Orthorhombic Mg2Cd2S3Se from first principles

The starting structure is that of MgCdS2 (P4/mmm), with 1/4 of the S replaced by Se in one ordered arrangement.

Method
We optimised the atoms and lattice with plane-wave PBE in VASP, keeping the symmetry. We then ran the hybrid HSE03 (VASP) and r2SCAN (VASP) on the result. For comparison we relaxed it with the machine-learned potential PET-OMAD-S.

Computing times, on virtual CPUs of a shared server
Method | k-points | One run
PBE (VASP) | 4×4×7 | 47 s on 1 CPU
r2SCAN (VASP) | 4×4×7 | 3 min on 1 CPU
HSE03 (VASP) | 2×2×4 | 4.8 min on 1 CPU
PET-OMAD-S | n/a | under 1 s on 1 CPU
One run is the wall time to compute the 8-atom cell from scratch, at fixed geometry with those k-points, plus any analysis of its bands, orbitals and charges, which differs between methods.

The formation energy's elemental references include the S8 molecule.

Structure
data_Mg2Cd2S3Se
_symmetry_space_group_name_H-M 'Cmmm'
_symmetry_Int_Tables_number 65
_cell_length_a 7.7
_cell_length_b 10.909
_cell_length_c 3.848
_cell_angle_alpha 90
_cell_angle_beta 90
_cell_angle_gamma 90
loop_
_atom_site_label
_atom_site_fract_x
_atom_site_fract_y
_atom_site_fract_z
Mg1 0.2427 0 0.5
S1 0 0 0
S2 0.25 0.25 0.5
Se1 0 0.5 0
Cd1 0 0.2474 0

Mg has 4 S at 2.68 to 2.73 and 2 Se at 2.76 Å; Cd has 5 S at 2.70 to 2.72 and 1 Se at 2.76 Å.

Properties
Property | Method and value
Band gap (eV) | PBE gives 0.00, HSE03 gives 0.75, r2SCAN gives 0.49
Formation energy (eV/atom) | PBE gives −0.901, PET-OMAD-S gives −0.954
Volume per atom (Å³) | PBE gives 20.20, PET-OMAD-S gives 19.37
Bulk modulus (GPa) | PBE gives 71, PET-OMAD-S gives 74
Harmonic-mean electron mass (m_e) | r2SCAN gives 0.211
Highest TO phonon at Γ (cm⁻¹) | PBE gives 284, PET-OMAD-S gives 288

It has no band gap in PBE.

Stability
At 0 K, PBE finds no imaginary vibration at the zone centre, though PBE in the program ABINIT finds a vibration that is very soft or unstable.